Relaxed structures: SnGeO4

Films of SnGeO4 with (100) faces were cut to different thicknesses. Each has the bulk's composition, and bare surfaces. Indices refer to the conventional cell of the ordered crystal (Cmmm). On the tetragonal axes of the simpler crystal in which Ge and Sn aren't told apart, (100) is of the type {110}. The in-plane lattice was held at the bulk's, and all atoms relaxed.

The (100) surface of SnGeO4 (Cmmm), 16.3 Å film, relaxed in PBE (VASP):
30
Lattice="6.6451 0 0 0 3.0866 0 0 0 28.7608" pbc="T T F"
O 3.323 1.543 6.441
O 1.167 0 7.704
Sn 3.323 0 7.674
O 5.478 0 7.704
Ge 0 1.543 7.968
O 3.323 1.543 9.17
O 0 1.543 9.787
Ge 3.323 1.543 11.05
O 2.092 0 11.103
O 4.553 0 11.103
Sn 0 0 11.169
O 0 1.543 12.485
O 3.323 1.543 13.009
O 1.209 0 14.38
Sn 3.323 0 14.38
O 5.436 0 14.38
Ge 0 1.543 14.38
O 3.323 1.543 15.752
O 0 1.543 16.275
Sn 0 0 17.592
O 2.092 0 17.657
O 4.553 0 17.657
Ge 3.323 1.543 17.711
O 0 1.543 18.974
O 3.323 1.543 19.591
Ge 0 1.543 20.793
O 1.167 0 21.057
Sn 3.323 0 21.087
O 5.478 0 21.057
O 3.323 1.543 22.32
